Relaxed structures: Ti3C

Films of Ti3C were cut with (010) or (100) faces. Each has the bulk's composition, and bare surfaces. The in-plane lattice was held at the bulk's, and all atoms relaxed.

The (010) surface of Ti3C (Immm), 12.5 Å film, relaxed in r2SCAN:
24
Lattice="9.0833 0 0 0 3.0824 0 0 0 23.3865" pbc="T T F"
C 0 0 6.33
Ti 1.383 1.541 6.599
Ti 4.542 1.541 6.624
Ti 7.701 1.541 6.599
Ti 0 0 8.517
Ti 3.112 0 8.494
Ti 5.971 0 8.494
C 4.542 1.541 8.632
C 0 0 10.602
Ti 1.431 1.541 10.645
Ti 7.652 1.541 10.645
Ti 4.542 1.541 10.692
Ti 0 0 12.694
Ti 3.11 0 12.742
Ti 5.973 0 12.742
C 4.542 1.541 12.785
C 0 0 14.755
Ti 1.429 1.541 14.892
Ti 4.542 1.541 14.87
Ti 7.654 1.541 14.892
Ti 0 0 16.762
Ti 3.159 0 16.788
Ti 5.924 0 16.788
C 4.542 1.541 17.056

The (010) surface of Ti3C (Immm), 12.5 Å film, relaxed in PBEsol:
24
Lattice="8.9867 0 0 0 3.0462 0 0 0 23.3865" pbc="T T F"
C 0 0 6.351
Ti 1.381 1.523 6.61
Ti 7.606 1.523 6.61
Ti 4.493 1.523 6.65
Ti 0 0 8.521
Ti 3.072 0 8.512
Ti 5.914 0 8.512
C 4.493 1.523 8.656
C 0 0 10.6
Ti 1.426 1.523 10.632
Ti 7.561 1.523 10.632
Ti 4.493 1.523 10.704
Ti 0 0 12.682
Ti 3.067 0 12.754
Ti 5.92 0 12.754
C 4.493 1.523 12.786
C 0 0 14.73
Ti 1.421 1.523 14.874
Ti 4.493 1.523 14.866
Ti 7.566 1.523 14.874
Ti 0 0 16.736
Ti 3.113 0 16.776
Ti 5.874 0 16.776
C 4.493 1.523 17.036

The (100) surface of Ti3C (Immm), 9.1 Å film, relaxed in r2SCAN:
24
Lattice="9.0833 0 0 0 4.1719 0 0 0 20.6152" pbc="T T F"
Ti 4.542 2.086 6.272
C 4.542 0 6.409
Ti 1.51 2.086 6.722
Ti 7.573 2.086 6.722
Ti 3.108 0 7.919
Ti 5.975 0 7.919
C 0 2.086 8.041
Ti 0 0 8.095
C 4.542 0 9.447
Ti 4.542 2.086 9.483
Ti 1.419 2.086 9.603
Ti 7.664 2.086 9.603
Ti 3.123 0 11.012
Ti 5.961 0 11.012
Ti 0 0 11.132
C 0 2.086 11.168
Ti 4.542 2.086 12.52
C 4.542 0 12.574
Ti 1.434 2.086 12.696
Ti 7.65 2.086 12.696
Ti 3.031 0 13.893
Ti 6.052 0 13.893
C 0 2.086 14.206
Ti 0 0 14.343

The (100) surface of Ti3C (Immm), 9.1 Å film, relaxed in PBEsol:
24
Lattice="8.9867 0 0 0 4.1544 0 0 0 20.6152" pbc="T T F"
Ti 4.493 2.077 6.324
C 4.493 0 6.432
Ti 1.481 2.077 6.753
Ti 7.506 2.077 6.753
Ti 3.067 0 7.93
Ti 5.92 0 7.93
Ti 0 0 8.125
C 0 2.077 8.096
C 4.493 0 9.446
Ti 4.493 2.077 9.468
Ti 1.414 2.077 9.624
Ti 7.573 2.077 9.624
Ti 3.079 0 10.991
Ti 5.907 0 10.991
Ti 0 0 11.147
C 0 2.077 11.169
C 4.493 0 12.519
Ti 4.493 2.077 12.491
Ti 1.426 2.077 12.685
Ti 7.56 2.077 12.685
Ti 3.013 0 13.863
Ti 5.974 0 13.863
C 0 2.077 14.183
Ti 0 0 14.291
